Computed properties of Nb5Ag (Cmmm)

This crystal was modelled from Nb5Cu (Cmmm) by replacing Cu by Ag.

Method
We optimised the atoms and lattice with plane-wave r2SCAN in VASP, keeping the symmetry. For comparison we relaxed it with PBEsol (Quantum ESPRESSO) and the machine-learned potential PET-MAD-S 1.6.

Computing times, on virtual CPUs of a shared Intel Xeon server
Method | k-points | One run
r2SCAN (VASP) | 9×9×11 | not given
r2SCAN (GPAW) | 9×9×11 | 5.7 min on 8 CPUs
PBEsol (Quantum ESPRESSO) | 9×9×11 | not given
mTASK (VASP) | 9×9×11 | not given
PET-MAD-S 1.6 | n/a | under 1 s on 1 CPU
One run is the wall time to compute the 6-atom cell from scratch, at fixed geometry with those k-points, plus any analysis of its bands, orbitals and charges, which differs between methods.

The density of states is a broadened average over interpolated bands, and can be 20% or more from the value at the Fermi level itself. The k-mesh alone can make changes of about 3% in the density of states, so its trend here is hardly resolved.

Structure
data_Nb5Ag
_symmetry_space_group_name_H-M 'Cmmm'
_symmetry_Int_Tables_number 65
_cell_length_a 4.687
_cell_length_b 13.53
_cell_length_c 3.372
_cell_angle_alpha 90
_cell_angle_beta 90
_cell_angle_gamma 90
loop_
_atom_site_label
_atom_site_fract_x
_atom_site_fract_y
_atom_site_fract_z
Ag1 0 0.5 0.5
Nb1 0 0 0
Nb2 0 0.3264 0
Nb3 0 0.1629 0.5

Properties
Property | r2SCAN | PBEsol | PET-MAD-S 1.6
Formation energy (eV/atom) | 0.119 | 0.101 | 0.146
Volume per atom (Å³) | 17.82 | 17.33 | 17.92
Bulk modulus (GPa) | n/a | n/a | 141
Density of states within 0.4 eV of E_F (states/eV per atom) | 0.93 | 0.95 | n/a

It has no band gap in r2SCAN, and the states at the Fermi level are mainly Nb d.

Stability
At 0 K, PET-MAD-S 1.6 finds no imaginary vibration in a supercell of 24 atoms. In r2SCAN it is unstable against its elements.